Relaxed structures: Ta3B4

Shear strain was applied to Ta3B4 between [100] and [001]. The strain is the decrease of the right angle between them, in hundredths of a radian. Only the atoms relaxed in the strained cells.

Ta3B4 (Immm), +1.5% shear strain between [100] and [001], relaxed in r2SCAN (VASP):
{"group": "C2/m", "cell": {"a": 14.323, "b": 3.289, "c": 3.136, "beta": 101.79}, "sites": [["B", "4i", 0.0642, 0.5, 0.5635], ["B", "4i", 0.1334, 0.5, 0.1339], ["Ta", "2a", 0, 0, 0], ["Ta", "4i", 0.1851, 0, 0.6848]]}

Ta3B4 (Immm), +1.5% shear strain between [100] and [001], relaxed in PBEsol (VASP):
{"group": "C2/m", "cell": {"a": 14.281, "b": 3.272, "c": 3.126, "beta": 101.78}, "sites": [["B", "4i", 0.0643, 0.5, 0.5638], ["B", "4i", 0.1334, 0.5, 0.1339], ["Ta", "2a", 0, 0, 0], ["Ta", "4i", 0.1853, 0, 0.685]]}

Ta3B4 (Immm), +3% shear strain between [100] and [001], relaxed in r2SCAN (VASP):
{"group": "C2/m", "cell": {"a": 14.279, "b": 3.289, "c": 3.137, "beta": 100.97}, "sites": [["B", "4i", 0.0642, 0.5, 0.5628], ["B", "4i", 0.1334, 0.5, 0.1346], ["Ta", "2a", 0, 0, 0], ["Ta", "4i", 0.1851, 0, 0.6845]]}

Ta3B4 (Immm), +3% shear strain between [100] and [001], relaxed in PBEsol (VASP):
{"group": "C2/m", "cell": {"a": 14.236, "b": 3.272, "c": 3.127, "beta": 100.96}, "sites": [["B", "4i", 0.0642, 0.5, 0.5632], ["B", "4i", 0.1335, 0.5, 0.1344], ["Ta", "2a", 0, 0, 0], ["Ta", "4i", 0.1853, 0, 0.6846]]}

Ta3B4 (Immm), +4.5% shear strain between [100] and [001], relaxed in r2SCAN (VASP):
{"group": "C2/m", "cell": {"a": 14.234, "b": 3.289, "c": 3.137, "beta": 100.14}, "sites": [["B", "4i", 0.0641, 0.5, 0.562], ["B", "4i", 0.1336, 0.5, 0.1353], ["Ta", "2a", 0, 0, 0], ["Ta", "4i", 0.185, 0, 0.6841]]}

Ta3B4 (Immm), +4.5% shear strain between [100] and [001], relaxed in PBEsol (VASP):
{"group": "C2/m", "cell": {"a": 14.192, "b": 3.272, "c": 3.127, "beta": 100.14}, "sites": [["B", "4i", 0.0642, 0.5, 0.5625], ["B", "4i", 0.1337, 0.5, 0.135], ["Ta", "2a", 0, 0, 0], ["Ta", "4i", 0.1852, 0, 0.6842]]}
